Computed properties of Ni3Cu3Al2 (Pmm2)

Ni3Cu3Al2 was derived from Ni3Cu3Sn2 (Pmm2; itself made from Cu3Sn by substitution) by replacing Sn by Al.

r2SCAN: meta-GGA DFT (VASP), gave the structure
PET-OMat-S: machine-learned potential, relaxed for itself

Computing times, on virtual CPUs of a shared Intel Xeon server
Method | k-points | One run
r2SCAN (VASP) | 8×7×8 | 2.9 min on 8 CPUs
r2SCAN+rVV10 (VASP) | 8×7×8 | 5.7 min on 6 CPUs
PET-OMat-S | n/a | under 1 s on 1 CPU
One run is the wall time to compute the 8-atom cell from scratch, at fixed geometry with those k-points, plus any analysis of its bands, orbitals and charges, which differs between methods.

The properties listed below are for a state with no moment on Ni. The density of states is a broadened average over interpolated bands, and can be 20% or more from the value at the Fermi level itself.

The crystal is orthorhombic (Pmm2). Its primitive cell in JSON:
{"lattice_angstrom": [[0.0, 0.0, 4.1046], [5.0897, 0.0, 0.0], [0.0, 4.3921, 0.0]], "species": ["Ni", "Ni", "Ni", "Cu", "Cu", "Cu", "Al", "Al"], "fractional": [[0.0, 0.748, 0.1698], [0.0, 0.252, 0.1698], [0.0, 0.5, 0.6726], [0.5, 0.0, 0.3218], [0.5, 0.7477, 0.8329], [0.5, 0.2523, 0.8329], [0.5, 0.5, 0.3318], [0.0, 0.0, 0.6686]]}

At 0 K, PET-OMat-S finds no imaginary vibration in a supercell of 64 atoms.

Property | r2SCAN | PET-OMat-S
Formation energy (eV/atom) | −0.314 | −0.317
Volume per atom (Å³) | 11.47 | 11.78
Bulk modulus (GPa) | n/a | 159
Density of states at E_F (states/eV per atom) | 0.47 | n/a

It has no band gap in r2SCAN, and the states at the Fermi level are mainly Ni d.